Computed properties of In2ScAlN4 (R3m)

This crystal was modelled from Y2ScAlN4 (R3m; itself made from ScN by substitution) by replacing Y by In.

PBEsol: plane-wave DFT (VASP), gave the structure
PET-OMat-S: machine-learned potential, relaxed for itself
LAK: meta-GGA DFT (VASP), at the PBEsol geometry

Computing times, on virtual CPUs of a shared server
Method | k-points | One run
PBEsol (VASP) | 10×10×10 | 3.1 min on 1 CPU
LAK (VASP) | 10×10×10 | 4.3 min on 4 CPUs
PET-OMat-S | n/a | under 1 s on 1 CPU
One run is the wall time to compute the 8-atom cell from scratch, at fixed geometry with those k-points, plus any analysis of its bands, orbitals and charges, which differs between methods.

The crystal is trigonal (R3m). Its primitive cell in extended XYZ format, in Å:
8
Lattice="-3.1632 0 0 1.5816 -2.7394 0 1.5816 0.9131 10.3089" pbc="T T T"
N -1.582 -0.913 1.4
N 0 0 3.614
N 0 -1.826 6.413
N 1.582 -0.913 9.168
Al 0 -1.826 2.527
Sc 0 0 0.117
In -1.582 -0.913 5.046
In 0 0 7.794

Sc has 6 N at 2.22 to 2.23 Å; Al has 6 N at 2.13 to 2.15 Å; In has 6 N at 2.28 to 2.32 Å.

At 0 K, PET-OMat-S finds no imaginary vibration in a supercell of 32 atoms.

Property | Method and value
Band gap (eV) | PBEsol gives 1.53, LAK gives 2.42
Formation energy (eV/atom) | PBEsol gives −0.709, PET-OMat-S gives −0.581
Volume per atom (Å³) | PBEsol gives 11.17, PET-OMat-S gives 11.50
Bulk modulus (GPa) | PET-OMat-S gives 186
Harmonic-mean electron mass (m_e) | PBEsol gives 0.373

In PBEsol the gap is indirect; the valence edge is mainly N p; the conduction edge is mainly Sc d and In s.